Relaxed structures: Ca2ZnSn

One point defect at a time was put into Ca2ZnSn: Ca vacancy; Sn vacancy; Ca-on-Sn antisite. The perfect cell has 32 atoms. Its lattice was held, and the atoms relaxed.

Ca2ZnSn (P4/mmm), relaxed in r2SCAN:
{"group": "P4/mmm", "cell": {"a": 5.246, "c": 3.846}, "sites": [["Ca", "2e", 0, 0.5, 0.5], ["Sn", "1c", 0.5, 0.5, 0], ["Zn", "1a", 0, 0, 0]]}

Ca2ZnSn (P4/mmm), relaxed in PBEsol:
{"group": "P4/mmm", "cell": {"a": 5.191, "c": 3.794}, "sites": [["Ca", "2e", 0, 0.5, 0.5], ["Sn", "1c", 0.5, 0.5, 0], ["Zn", "1a", 0, 0, 0]]}

Ca2ZnSn (P4/mmm), relaxed in r2SCAN+D3(BJ)-ATM:
{"group": "P4/mmm", "cell": {"a": 5.212, "c": 3.821}, "sites": [["Ca", "2e", 0, 0.5, 0.5], ["Sn", "1c", 0.5, 0.5, 0], ["Zn", "1a", 0, 0, 0]]}

A neutral Ca vacancy in Ca2ZnSn (P4/mmm), 32-atom cell, relaxed in r2SCAN:
{"group": "Immm", "cell": {"a": 10.492, "b": 10.492, "c": 15.386}, "sites": [["Ca", "2b", 0, 0.5, 0.5], ["Ca", "2c", 0, 0, 0.5], ["Ca", "2d", 0, 0.5, 0], ["Ca", "4i", 0, 0, 0.2571], ["Ca", "4j", 0, 0.5, 0.2454], ["Ca", "8k", 0.25, 0.25, 0.25], ["Ca", "8n", 0.2426, 0.2459, 0.5], ["Sn", "8l", 0, 0.2277, 0.1135], ["Sn", "8l", 0, 0.2503, 0.3709], ["Zn", "8m", 0.1593, 0, 0.0849], ["Zn", "8m", 0.247, 0, 0.3747]]}

A neutral Ca vacancy in Ca2ZnSn (P4/mmm), 32-atom cell, relaxed in PBEsol:
{"group": "Immm", "cell": {"a": 10.382, "b": 10.382, "c": 15.177}, "sites": [["Ca", "2b", 0, 0.5, 0.5], ["Ca", "2c", 0, 0, 0.5], ["Ca", "2d", 0, 0.5, 0], ["Ca", "4i", 0, 0, 0.2561], ["Ca", "4j", 0, 0.5, 0.2457], ["Ca", "8k", 0.25, 0.25, 0.25], ["Ca", "8n", 0.243, 0.2449, 0.5], ["Sn", "8l", 0, 0.2273, 0.1132], ["Sn", "8l", 0, 0.2498, 0.3714], ["Zn", "8m", 0.1702, 0, 0.0877], ["Zn", "8m", 0.2472, 0, 0.3754]]}

A neutral Ca vacancy in Ca2ZnSn (P4/mmm), 32-atom cell, relaxed in r2SCAN+D3(BJ)-ATM:
{"group": "Immm", "cell": {"a": 10.425, "b": 10.425, "c": 15.284}, "sites": [["Ca", "2a", 0, 0, 0], ["Ca", "2c", 0, 0, 0.5], ["Ca", "2d", 0, 0.5, 0], ["Ca", "4i", 0, 0, 0.2549], ["Ca", "4j", 0, 0.5, 0.2446], ["Ca", "8k", 0.25, 0.25, 0.25], ["Ca", "8n", 0.2414, 0.2551, 0], ["Sn", "8l", 0, 0.2505, 0.1297], ["Sn", "8l", 0, 0.2739, 0.3884], ["Zn", "8m", 0.1687, 0.5, 0.4132], ["Zn", "8m", 0.246, 0.5, 0.1256]]}

A neutral Sn vacancy in Ca2ZnSn (P4/mmm), 32-atom cell, relaxed in r2SCAN:
{"group": "I4/mmm", "cell": {"a": 10.492, "c": 15.386}, "sites": [["Ca", "16n", 0, 0.2482, 0.127], ["Ca", "16n", 0, 0.2484, 0.377], ["Sn", "2a", 0, 0, 0], ["Sn", "4c", 0, 0.5, 0], ["Sn", "4d", 0, 0.5, 0.25], ["Sn", "4e", 0, 0, 0.2564], ["Zn", "8f", 0.25, 0.25, 0.25], ["Zn", "8h", 0.2487, 0.2487, 0.5]]}

A neutral Sn vacancy in Ca2ZnSn (P4/mmm), 32-atom cell, relaxed in PBEsol:
{"group": "I4/mmm", "cell": {"a": 10.382, "c": 15.177}, "sites": [["Ca", "16n", 0, 0.2474, 0.3774], ["Ca", "16n", 0, 0.2491, 0.1266], ["Sn", "2a", 0, 0, 0], ["Sn", "4c", 0, 0.5, 0], ["Sn", "4d", 0, 0.5, 0.25], ["Sn", "4e", 0, 0, 0.2542], ["Zn", "8f", 0.25, 0.25, 0.25], ["Zn", "8h", 0.2496, 0.2496, 0]]}

A neutral Sn vacancy in Ca2ZnSn (P4/mmm), 32-atom cell, relaxed in r2SCAN+D3(BJ)-ATM:
{"group": "I4/mmm", "cell": {"a": 10.425, "c": 15.284}, "sites": [["Ca", "16n", 0, 0.2478, 0.3774], ["Ca", "16n", 0, 0.2484, 0.127], ["Sn", "2a", 0, 0, 0], ["Sn", "4c", 0, 0.5, 0], ["Sn", "4d", 0, 0.5, 0.25], ["Sn", "4e", 0, 0, 0.2561], ["Zn", "8f", 0.25, 0.25, 0.25], ["Zn", "8h", 0.2492, 0.2492, 0.5]]}

A neutral Ca-on-Sn antisite in Ca2ZnSn (P4/mmm), 32-atom cell, relaxed in r2SCAN:
{"group": "I4/mmm", "cell": {"a": 10.492, "c": 15.386}, "sites": [["Ca", "2b", 0, 0, 0.5], ["Ca", "16n", 0, 0.2421, 0.1249], ["Ca", "16n", 0, 0.2615, 0.3699], ["Sn", "2a", 0, 0, 0], ["Sn", "4c", 0, 0.5, 0], ["Sn", "4d", 0, 0.5, 0.25], ["Sn", "4e", 0, 0, 0.2684], ["Zn", "8f", 0.25, 0.25, 0.25], ["Zn", "8h", 0.2323, 0.2323, 0.5]]}

A neutral Ca-on-Sn antisite in Ca2ZnSn (P4/mmm), 32-atom cell, relaxed in PBEsol:
{"group": "I4/mmm", "cell": {"a": 10.382, "c": 15.177}, "sites": [["Ca", "2b", 0, 0, 0.5], ["Ca", "16n", 0, 0.2431, 0.1247], ["Ca", "16n", 0, 0.2606, 0.3702], ["Sn", "2a", 0, 0, 0], ["Sn", "4c", 0, 0.5, 0], ["Sn", "4d", 0, 0.5, 0.25], ["Sn", "4e", 0, 0, 0.2661], ["Zn", "8f", 0.25, 0.25, 0.25], ["Zn", "8h", 0.2351, 0.2351, 0.5]]}

A neutral Ca-on-Sn antisite in Ca2ZnSn (P4/mmm), 32-atom cell, relaxed in r2SCAN+D3(BJ)-ATM:
{"group": "I4/mmm", "cell": {"a": 10.425, "c": 15.284}, "sites": [["Ca", "2b", 0, 0, 0.5], ["Ca", "16n", 0, 0.2422, 0.1249], ["Ca", "16n", 0, 0.2611, 0.3703], ["Sn", "2a", 0, 0, 0], ["Sn", "4c", 0, 0.5, 0], ["Sn", "4d", 0, 0.5, 0.25], ["Sn", "4e", 0, 0, 0.268], ["Zn", "8f", 0.25, 0.25, 0.25], ["Zn", "8h", 0.2332, 0.2332, 0.5]]}
